Crystal record: Gd2Ru3Sn9 (Cmcm)

The starting structure is that of Tb2Co3Ga9 (Cmcm), with Tb replaced by Gd, Ga replaced by Sn, and Co replaced by Ru.

Method
VASP relaxed the atoms and the lattice in PBE+U, with PBE PAW potentials (Ru_pv, Sn_d, Gd), a 520 eV cutoff, Gaussian smearing of 0.1 eV, U = 6 eV on Gd f and 4×4×3 k-points along the computed cell's own vectors. The spins are collinear and spin–orbit coupling is left out, so no moment has an orbital part. An atom's moment is the part within a sphere round it, so the atoms' moments needn't add up to the cell's. In a test, a search of spin orders like the one below ended with antiparallel spins for three in four known antiferromagnets, and with parallel ones for seven in eight ferromagnets.

Computing times, on virtual CPUs of a shared server
Method | k-points | Work | Runs | Total CPU time
PBE+U (VASP) | 4×4×3 | 1 cell of 28 atoms, relaxed | 6 | 26 h
A total includes any relaxation, mostly from another method's geometry, and further runs for band edges, spin states, other properties or references, whose cells and meshes can differ.

The PBE+U formation energy is against the pure elements, each relaxed by the same method, and has no fitted corrections. In a test on known compounds, such values lay typically 0.05 eV per atom from measured enthalpies, and over 0.18 in one case of ten. It doesn't show whether the crystal is stable against other compounds.

Structure
The crystal is orthorhombic (Cmcm). Its 28-atom cell in extended XYZ format, in Å:
28
Lattice="7.3157 -4.143 0 7.3157 4.143 0 0 0 10.367" pbc="T T T"
Ru 0 0 0
Ru 0 0 5.183
Ru 4.985 0 0
Ru 4.985 0 5.183
Ru 9.646 0 0
Ru 9.646 0 5.183
Sn 2.54 1.336 9.632
Sn 2.54 -1.336 0.735
Sn 2.54 1.336 5.919
Sn 2.54 -1.336 4.448
Sn 12.091 -1.336 0.735
Sn 12.091 1.336 9.632
Sn 12.091 -1.336 4.448
Sn 12.091 1.336 5.919
Sn 7.316 1.465 9.713
Sn 7.316 -1.465 0.654
Sn 7.316 1.465 5.838
Sn 7.316 -1.465 4.529
Sn 7.316 -3.215 7.775
Sn 7.316 3.215 2.592
Sn 5.669 0.422 2.592
Sn 5.669 -0.422 7.775
Sn 8.962 -0.422 7.775
Sn 8.962 0.422 2.592
Gd 2.423 1.362 2.592
Gd 2.423 -1.362 7.775
Gd 12.208 -1.362 7.775
Gd 12.208 1.362 2.592

Spin moments in μB, in the same order of atoms:
PBE+U: 0.13 0.13 0.10 0.10 0.10 0.10 0.01 0.01 0.01 0.01 0.01 0.01 0.01 0.01 −0.01 −0.01 −0.01 −0.01 0.01 0.01 0.01 0.01 0.01 0.01 6.99 6.99 6.99 6.99

Results
Property | Method and value
Net spin moment of the 28-atom cell | PBE+U gives 30.49 μB
Formation energy | PBE+U gives −0.211 eV/atom
Volume | PBE+U gives 22.44 Å³ per atom

In PBE+U the state given has parallel spins, and no gap or one of under 0.1 eV. Its spins started with sizes of 7 μB on Gd. The crystal was first relaxed from a start with parallel spins, and two other patterns of signs were then tried at that geometry. The first state is the one given. The nearest other had antiparallel spins that cancel, and lay 11 meV per atom of Gd above it. An order that wasn't tried may lie lower. The relaxation kept the symmetry of the atoms and their starting spins. Any distortions of under 0.02 Å were then averaged out.